Magnetic moments of Fe3ReO6 (P21/c)

The starting structure is that of FeMn2ReO6 (P-1), with Mn replaced by Fe.

VASP relaxed the atoms and the lattice in PBE+U, with PBE PAW potentials (O, Fe_pv, Re), a 520 eV cutoff, Gaussian smearing of 0.05 eV, U = 5.3 eV on Fe d and 4×4×3 k-points along the computed cell's own vectors. r2SCAN was run once at that geometry, with no U, from the same starting spins. The spins are collinear and spin–orbit coupling is left out, so no moment has an orbital part. An atom's moment is the part within a sphere round it, so the atoms' moments needn't add up to the cell's. In a test, such moments on V to Ni lay typically 0.2 to 0.4 μB from measured ordered moments. In a test, a search of spin orders like the one below ended with antiparallel spins for three in four known antiferromagnets, and with parallel ones for seven in eight ferromagnets.

Computing times, on virtual CPUs of a shared server
Method | k-points | Work | Runs | Total CPU time
PBE+U (VASP) | 4×4×3 | 1 cell of 20 atoms, relaxed | 6 | 9.4 h
r2SCAN (VASP) | 4×4×3 | 1 cell of 20 atoms, fixed geometry | 1 | 4.1 h
A total includes any relaxation, mostly from another method's geometry, and further runs for band edges, spin states, other properties or references, whose cells and meshes can differ.

In a metal, r2SCAN tends to overstate moments. The PBE+U formation energy is against the pure elements, each relaxed by the same method but with no U on Fe. It includes the fitted corrections of Wang et al. (2021) that the Materials Project uses: −0.687 eV for each O and −2.256 eV for each Fe. In a test on known compounds, such values lay typically 0.05 eV per atom from measured enthalpies, and over 0.18 in one case of ten. It doesn't show whether the crystal is stable against other compounds.

Property | Method and value
Net spin moment of the 20-atom cell | PBE+U gives 22.00 μB, r2SCAN gives 22.00 μB
Formation energy | PBE+U gives −1.673 eV/atom
Volume | PBE+U gives 11.17 Å³ per atom

In PBE+U the state given has antiparallel spins that don't cancel, and no gap or one of under 0.1 eV. Its spins started with sizes of 5 μB on Fe and 1 μB on Re. The crystal was first relaxed from a start with parallel spins, and two other patterns of signs were then tried at that geometry. The first state is the one given. The nearest other had antiparallel spins that don't cancel, with a net moment of 6.00 μB for this cell, and lay within 1 meV per atom of Fe or Re of it, above or below. So small a difference leaves the true order open. The relaxation kept the symmetry of the atoms and their starting spins. Any distortions of under 0.02 Å were then averaged out. The crystal started in the space group P-1 and ended in P21/c. r2SCAN reached another spin state than PBE+U did.

The crystal is monoclinic, P21/c (No. 14), with a = 5.373 Å, b = 5.320 Å, c = 9.445 Å, β = 124.2°. These and the sites are of the conventional cell, and the computed one has 20 atoms.

Element | Site | Position | Spin moment in PBE+U (μB) | Spin moment in r2SCAN (μB)
O | 4e | 0.5619, 0.2014, 0.4172 | 0.06 | 0.13
O | 4e | 0.2252, 0.1702, 0.0459 | 0.02 | 0.14
O | 4e | 0.1519, 0.5916, 0.2669 | 0.02 | 0.14
Fe | 4e | 0.2134, 0.9628, 0.2261 | 3.71 | 3.76
Fe | 2c | 0, 0, 1/2 | 3.72 | 3.79
Re | 2b | 1/2, 0, 0 | −0.64 | −1.39